MgIn2Y3Zn3 (Amm2)

MgIn2Y3Zn3 was derived from MgYZn (P-62m) by replacing 66.7% of the Mg by In in an ordered pattern.

How was it computed?
We optimised the atoms and lattice with plane-wave r2SCAN in VASP, keeping the symmetry. We then ran OFR2 (VASP) on the result. For comparison we relaxed it with PBEsol (VASP) and the machine-learned potential PET-OMAD-S.

Computing times, on virtual CPUs of a shared Intel Xeon server
Method | k-points | One run
r2SCAN (VASP) | 5×5×8 | 3.1 min on 6 CPUs
PBEsol (VASP) | 5×5×8 | 4.1 min on 1 CPU
OFR2 (VASP) | 5×5×8 | 4 min on 6 CPUs
PET-OMAD-S | n/a | under 1 s on 1 CPU
One run is the wall time to compute the 9-atom cell from scratch, at fixed geometry with those k-points, plus any analysis of its bands, orbitals and charges, which differs between methods.

OFR2 is an orbital-free form of r2SCAN, made for metals, which takes the density's Laplacian in place of the kinetic energy density. The density of states is a broadened average over interpolated bands, and can be 20% or more from the value at the Fermi level itself.

Where are the atoms?
The crystal is orthorhombic (Amm2). Its primitive cell in extended XYZ format, in Å:
9
Lattice="7.2886 0 0 -3.6443 6.2934 0 0 0 4.3556" pbc="T T T"
In -0.894 1.585 2.178
In 2.751 4.709 2.178
Mg 1.765 0 2.178
Zn 0.041 0 0
Zn 3.636 2.056 2.178
Zn -0.008 4.237 2.178
Y 5.159 3.662 0
Y 4.256 0 0
Y 1.515 2.631 0

What is known of its stability?
At 0 K, PET-OMAD-S finds no imaginary vibration in a supercell of 18 atoms. Its r2SCAN energy of mixing from MgYZn and InYZn in the P-62m structure is −31 meV/atom.

What does the calculation predict?
Formation energy (eV/atom): r2SCAN gives −0.505, PBEsol gives −0.445, PET-OMAD-S gives −0.454
Volume per atom (Å³): r2SCAN gives 22.20, PBEsol gives 21.54, PET-OMAD-S gives 21.53
Bulk modulus (GPa): PET-OMAD-S gives 63
Density of states within 0.4 eV of E_F (states/eV per atom): r2SCAN gives 0.47, PBEsol gives 0.53, OFR2 gives 0.51

It has no band gap in r2SCAN.